Relaxed structures: BaPdGeSi2

In BaPdGeSi2, one Ge atom in 5 was replaced by As, In or Pb. All runs used one cell of 25 atoms, in which the atoms and the lattice relaxed.

BaPdGeSi2 (I4mm), relaxed in PBEsol:
{"group": "I4mm", "cell": {"a": 4.418, "c": 10.217}, "sites": [["Ba", "2a", 0, 0, 0.9991], ["Ge", "2a", 0, 0, 0.393], ["Pd", "2a", 0, 0, 0.6509], ["Si", "4b", 0, 0.5, 0.2526]]}

As substituting for Ge in BaPdGeSi2 (I4mm), 1 in 5, relaxed in r2SCAN:
{"group": "I4", "cell": {"a": 9.98, "c": 10.399}, "sites": [["As", "2a", 0, 0, 0.6197], ["Ba", "2a", 0, 0, 0.9973], ["Ba", "8c", 0.0981, 0.2978, 0.5012], ["Ge", "8c", 0.0985, 0.2994, 0.1089], ["Pd", "2a", 0, 0, 0.3419], ["Pd", "8c", 0.1, 0.2995, 0.846], ["Si", "4b", 0, 0.5, 0.2476], ["Si", "8c", 0.1018, 0.8004, 0.246], ["Si", "8c", 0.1028, 0.794, 0.7491]]}

As substituting for Ge in BaPdGeSi2 (I4mm), 1 in 5, relaxed in PBEsol:
{"group": "I4", "cell": {"a": 9.899, "c": 10.181}, "sites": [["As", "2a", 0, 0, 0.6122], ["Ba", "2a", 0, 0, 0.9995], ["Ba", "8c", 0.0985, 0.2986, 0.5018], ["Ge", "8c", 0.0989, 0.2993, 0.106], ["Pd", "2a", 0, 0, 0.3483], ["Pd", "8c", 0.0999, 0.2991, 0.8481], ["Si", "4b", 0, 0.5, 0.2476], ["Si", "8c", 0.101, 0.8006, 0.2468], ["Si", "8c", 0.102, 0.7955, 0.7483]]}

In substituting for Ge in BaPdGeSi2 (I4mm), 1 in 5, relaxed in r2SCAN:
{"group": "I4", "cell": {"a": 10.022, "c": 10.467}, "sites": [["Ba", "2a", 0, 0, 0.9902], ["Ba", "8c", 0.0981, 0.3027, 0.5029], ["Ge", "8c", 0.0972, 0.2964, 0.1077], ["In", "2a", 0, 0, 0.6139], ["Pd", "2a", 0, 0, 0.3388], ["Pd", "8c", 0.1008, 0.3036, 0.8464], ["Si", "4b", 0, 0.5, 0.2474], ["Si", "8c", 0.1036, 0.8016, 0.2474], ["Si", "8c", 0.1117, 0.7795, 0.751]]}

In substituting for Ge in BaPdGeSi2 (I4mm), 1 in 5, relaxed in PBEsol:
{"group": "I4", "cell": {"a": 9.929, "c": 10.295}, "sites": [["Ba", "2a", 0, 0, 0.9922], ["Ba", "8c", 0.0989, 0.3025, 0.5033], ["Ge", "8c", 0.0978, 0.2974, 0.1044], ["In", "2a", 0, 0, 0.6112], ["Pd", "2a", 0, 0, 0.3403], ["Pd", "8c", 0.1009, 0.3033, 0.8488], ["Si", "4b", 0, 0.5, 0.2472], ["Si", "8c", 0.102, 0.801, 0.2469], ["Si", "8c", 0.1098, 0.7821, 0.7518]]}

Pb substituting for Ge in BaPdGeSi2 (I4mm), 1 in 5, relaxed in r2SCAN:
{"group": "I4", "cell": {"a": 10.06, "c": 10.469}, "sites": [["Ba", "2a", 0, 0, 0.9901], ["Ba", "8c", 0.0982, 0.3035, 0.5031], ["Ge", "8c", 0.0976, 0.2962, 0.1078], ["Pb", "2a", 0, 0, 0.6129], ["Pd", "2a", 0, 0, 0.3356], ["Pd", "8c", 0.1011, 0.3042, 0.8461], ["Si", "4b", 0, 0.5, 0.247], ["Si", "8c", 0.1026, 0.8009, 0.2464], ["Si", "8c", 0.1122, 0.778, 0.7531]]}

Pb substituting for Ge in BaPdGeSi2 (I4mm), 1 in 5, relaxed in PBEsol:
{"group": "I4", "cell": {"a": 9.97, "c": 10.29}, "sites": [["Ba", "2a", 0, 0, 0.9916], ["Ba", "8c", 0.0986, 0.3032, 0.5037], ["Ge", "8c", 0.0977, 0.2968, 0.1042], ["Pb", "2a", 0, 0, 0.6118], ["Pd", "2a", 0, 0, 0.3372], ["Pd", "8c", 0.1012, 0.3037, 0.8484], ["Si", "4b", 0, 0.5, 0.2467], ["Si", "8c", 0.1013, 0.8004, 0.2459], ["Si", "8c", 0.1111, 0.7793, 0.754]]}
